Relaxed structures: Ti3Pd3GeSi2

In Ti3Pd3GeSi2, every Pd atom was replaced by Ni or Ru. Each began in the structure of Ti3Pd3GeSi2, and the atoms and the lattice relaxed within its symmetry.

Ti3Pd3GeSi2 (P-62m), relaxed in optB86b-vdW (VASP):
{"group": "P-62m", "cell": {"a": 6.468, "c": 3.757}, "sites": [["Ge", "1a", 0, 0, 0], ["Pd", "3g", 0, 0.2642, 0.5], ["Si", "2d", "1/3", "2/3", 0.5], ["Ti", "3f", 0, 0.5829, 0]]}

Ti3Pd3GeSi2 (P-62m), relaxed in OFR2 (VASP):
{"group": "P-62m", "cell": {"a": 6.423, "c": 3.755}, "sites": [["Ge", "1a", 0, 0, 0], ["Pd", "3g", 0, 0.2637, 0.5], ["Si", "2d", "1/3", "2/3", 0.5], ["Ti", "3f", 0, 0.5828, 0]]}

Ti3Ni3GeSi2 (P-62m), relaxed in optB86b-vdW (VASP):
{"group": "P-62m", "cell": {"a": 6.118, "c": 3.706}, "sites": [["Ge", "1a", 0, 0, 0], ["Ni", "3g", 0, 0.2557, 0.5], ["Si", "2d", "1/3", "2/3", 0.5], ["Ti", "3f", 0, 0.5709, 0]]}

Ti3Ni3GeSi2 (P-62m), relaxed in OFR2 (VASP):
{"group": "P-62m", "cell": {"a": 6.079, "c": 3.689}, "sites": [["Ge", "1a", 0, 0, 0], ["Ni", "3g", 0, 0.2552, 0.5], ["Si", "2d", "1/3", "2/3", 0.5], ["Ti", "3f", 0, 0.571, 0]]}

Ti3Ru3GeSi2 (P-62m), unstable to distortion according to a learned potential, relaxed in optB86b-vdW (VASP):
{"group": "P-62m", "cell": {"a": 6.447, "c": 3.65}, "sites": [["Ge", "1a", 0, 0, 0], ["Ru", "3g", 0, 0.2568, 0.5], ["Si", "2d", "1/3", "2/3", 0.5], ["Ti", "3f", 0, 0.5743, 0]]}

Ti3Ru3GeSi2 (P-62m), unstable to distortion according to a learned potential, relaxed in OFR2 (VASP):
{"group": "P-62m", "cell": {"a": 6.407, "c": 3.649}, "sites": [["Ge", "1a", 0, 0, 0], ["Ru", "3g", 0, 0.2561, 0.5], ["Si", "2d", "1/3", "2/3", 0.5], ["Ti", "3f", 0, 0.5741, 0]]}

Ti3Ni3GeSi2 (P-62m), held on the lattice of Ti3Pd3GeSi2, relaxed in r2SCAN (our DFT code):
{"group": "P-62m", "cell": {"a": 6.443, "c": 3.775}, "sites": [["Ge", "1a", 0, 0, 0], ["Ni", "3g", 0, 0.2651, 0.5], ["Si", "2d", "1/3", "2/3", 0.5], ["Ti", "3f", 0, 0.5736, 0]]}

Ti3Ni3GeSi2 (P-62m), held on the lattice of Ti3Pd3GeSi2, relaxed in PBEsol (our DFT code):
{"group": "P-62m", "cell": {"a": 6.412, "c": 3.741}, "sites": [["Ge", "1a", 0, 0, 0], ["Ni", "3g", 0, 0.2617, 0.5], ["Si", "2d", "1/3", "2/3", 0.5], ["Ti", "3f", 0, 0.5754, 0]]}

Ti3Ni3GeSi2 (P-62m), held on the lattice of Ti3Pd3GeSi2, relaxed in optB86b-vdW (VASP):
{"group": "P-62m", "cell": {"a": 6.468, "c": 3.757}, "sites": [["Ge", "1a", 0, 0, 0], ["Ni", "3g", 0, 0.265, 0.5], ["Si", "2d", "1/3", "2/3", 0.5], ["Ti", "3f", 0, 0.5751, 0]]}

Ti3Ni3GeSi2 (P-62m), held on the lattice of Ti3Pd3GeSi2, relaxed in OFR2 (VASP):
{"group": "P-62m", "cell": {"a": 6.422, "c": 3.756}, "sites": [["Ge", "1a", 0, 0, 0], ["Ni", "3g", 0, 0.265, 0.5], ["Si", "2d", "1/3", "2/3", 0.5], ["Ti", "3f", 0, 0.5745, 0]]}
